Computed properties of Ba2SeS5 (C2)

This crystal was derived from BaS3 (Aea2) by replacing 16.7% of the S by Se in an ordered pattern.

How was it computed?
r2SCAN: meta-GGA DFT (our DFT code), gave the structure
HSE06: hybrid DFT (VASP), at the r2SCAN geometry
PBEsol: plane-wave DFT (our DFT code), relaxed for itself

Computing times, on virtual CPUs of a shared AMD EPYC server
Method | k-points | One run
r2SCAN (our DFT code) | 4×4×4 | 52 s on 1 CPU
PBEsol (our DFT code) | 4×4×4 | 27 s on 1 CPU
r2SCAN+D3(BJ) (our DFT code) | 4×4×4 | 35 s on 1 CPU
HSE06 (VASP) | 2×3×3 | not given
DSH+SOC (our DFT code) | 2×3×3 | 3.6 min on 2 CPUs
One run is the wall time to compute the 8-atom cell from scratch, at fixed geometry with those k-points, plus any analysis of its bands, orbitals and charges, which differs between methods. One run of DSH+SOC (our DFT code) leaves out the run for its permittivity.

The formation energy's elemental references include the S8 molecule.

What does the calculation predict?
Property | Method and value
Band gap (eV) | r2SCAN gives 1.15, HSE06 gives 1.88, PBEsol gives 0.71
Formation energy (eV/atom) | r2SCAN gives −1.272, PBEsol gives −1.109
Volume per atom (Å³) | r2SCAN gives 29.18, PBEsol gives 27.56
Harmonic-mean electron mass (m_e) | r2SCAN gives 0.799, PBEsol gives 0.682
Harmonic-mean hole mass (m_e) | r2SCAN gives 0.86, PBEsol gives 0.74

In r2SCAN the gap is direct; the valence edge is mainly S p; the conduction edge is mainly S p and Se p. The hybrid DSH+SOC in our DFT code disagrees on the band gap, giving 2.57 eV. The cohesive energies that follow leave out zero-point motion and spin-orbit coupling. Auxiliary-field quantum Monte Carlo (AFQMC, in our DFT code with VASP) gives a cohesive energy of 3.93 ± 0.08 eV/atom at the r2SCAN geometry, while PBEsol gives 4.10, r2SCAN gives 3.92, Hartree-Fock gives 2.32 and the RPA on Hartree-Fock's orbitals gives 3.59.

What is known of its stability?
At 0 K, r2SCAN finds no imaginary vibration at the zone centre, though PBEsol finds almost no stiffness against one strain.

Where are the atoms?
The crystal is monoclinic (C2). Its primitive cell in extended XYZ format, in Å:
8
Lattice="0.0127 0 7.1424 4.2497 3.845 0.008 -4.2497 3.845 -0.008" pbc="T T T"
Se 0 3.608 0
S 0.006 7.545 3.571
S 1.453 4.961 1.001
S -1.44 4.961 6.141
S -2.88 4.936 2.595
S 2.892 4.936 4.547
Ba 0 7.624 0
Ba 0.006 3.861 3.571